Relaxed structures: Sn2AsTe

In Sn2AsTe, every Te atom was replaced by S or Se. Each began in the structure of Sn2AsTe, and the atoms and the lattice relaxed within its symmetry.

Sn2AsTe (R-3m), relaxed in optB86b-vdW (VASP):
{"group": "R-3m", "cell": {"a": 4.242, "c": 21.29}, "sites": [["As", "3a", 0, 0, 0], ["Sn", "6c", 0, 0, 0.2595], ["Te", "3b", 0, 0, 0.5]]}

Sn2AsTe (R-3m), relaxed in SCAN+rVV10 (VASP):
{"group": "R-3m", "cell": {"a": 4.224, "c": 21.065}, "sites": [["As", "3a", 0, 0, 0], ["Sn", "6c", 0, 0, 0.2593], ["Te", "3b", 0, 0, 0.5]]}

Sn2AsTe (R-3m), relaxed in LDA (CP2K):
{"group": "R-3m", "cell": {"a": 4.177, "c": 20.844}, "sites": [["As", "3a", 0, 0, 0], ["Sn", "6c", 0, 0, 0.2596], ["Te", "3b", 0, 0, 0.5]]}

Sn2AsS (R-3m), relaxed in r2SCAN (our DFT code):
{"group": "R-3m", "cell": {"a": 4.063, "c": 20.068}, "sites": [["As", "3a", 0, 0, 0], ["S", "3b", 0, 0, 0.5], ["Sn", "6c", 0, 0, 0.2518]]}

Sn2AsS (R-3m), relaxed in SCAN+rVV10 (VASP):
{"group": "R-3m", "cell": {"a": 4.052, "c": 20.005}, "sites": [["As", "3a", 0, 0, 0], ["S", "3b", 0, 0, 0.5], ["Sn", "6c", 0, 0, 0.2518]]}

Sn2AsS (R-3m), relaxed in LDA (CP2K):
{"group": "R-3m", "cell": {"a": 3.997, "c": 19.729}, "sites": [["As", "3a", 0, 0, 0], ["S", "3b", 0, 0, 0.5], ["Sn", "6c", 0, 0, 0.2516]]}

Sn2AsSe (R-3m), relaxed in PBEsol (our DFT code):
{"group": "R-3m", "cell": {"a": 4.083, "c": 20.455}, "sites": [["As", "3a", 0, 0, 0], ["Se", "3b", 0, 0, 0.5], ["Sn", "6c", 0, 0, 0.2544]]}

Sn2AsSe (R-3m), relaxed in optB86b-vdW (VASP):
{"group": "R-3m", "cell": {"a": 4.124, "c": 20.676}, "sites": [["As", "3a", 0, 0, 0], ["Se", "3b", 0, 0, 0.5], ["Sn", "6c", 0, 0, 0.2544]]}

Sn2AsSe (R-3m), relaxed in r2SCAN (our DFT code):
{"group": "R-3m", "cell": {"a": 4.124, "c": 20.567}, "sites": [["As", "3a", 0, 0, 0], ["Se", "3b", 0, 0, 0.5], ["Sn", "6c", 0, 0, 0.2548]]}

Sn2AsSe (R-3m), relaxed in SCAN+rVV10 (VASP):
{"group": "R-3m", "cell": {"a": 4.109, "c": 20.541}, "sites": [["As", "3a", 0, 0, 0], ["Se", "3b", 0, 0, 0.5], ["Sn", "6c", 0, 0, 0.2546]]}

Sn2AsSe (R-3m), relaxed in LDA (CP2K):
{"group": "R-3m", "cell": {"a": 4.057, "c": 20.217}, "sites": [["As", "3a", 0, 0, 0], ["Se", "3b", 0, 0, 0.5], ["Sn", "6c", 0, 0, 0.2546]]}

Sn2AsSe (R-3m), held on the lattice of Sn2AsTe, relaxed in PBEsol (our DFT code):
{"group": "R-3m", "cell": {"a": 4.199, "c": 21.042}, "sites": [["As", "3a", 0, 0, 0], ["Se", "3b", 0, 0, 0.5], ["Sn", "6c", 0, 0, 0.2549]]}

Sn2AsSe (R-3m), held on the lattice of Sn2AsTe, relaxed in r2SCAN (our DFT code):
{"group": "R-3m", "cell": {"a": 4.237, "c": 21.254}, "sites": [["As", "3a", 0, 0, 0], ["Se", "3b", 0, 0, 0.5], ["Sn", "6c", 0, 0, 0.2554]]}

Sn2AsSe (R-3m), held on the lattice of Sn2AsTe, relaxed in SCAN+rVV10 (VASP):
{"group": "R-3m", "cell": {"a": 4.225, "c": 21.055}, "sites": [["As", "3a", 0, 0, 0], ["Se", "3b", 0, 0, 0.5], ["Sn", "6c", 0, 0, 0.2555]]}

Sn2AsSe (R-3m), held on the lattice of Sn2AsTe, relaxed in LDA (CP2K):
{"group": "R-3m", "cell": {"a": 4.177, "c": 20.844}, "sites": [["As", "3a", 0, 0, 0], ["Se", "3b", 0, 0, 0.5], ["Sn", "6c", 0, 0, 0.2551]]}
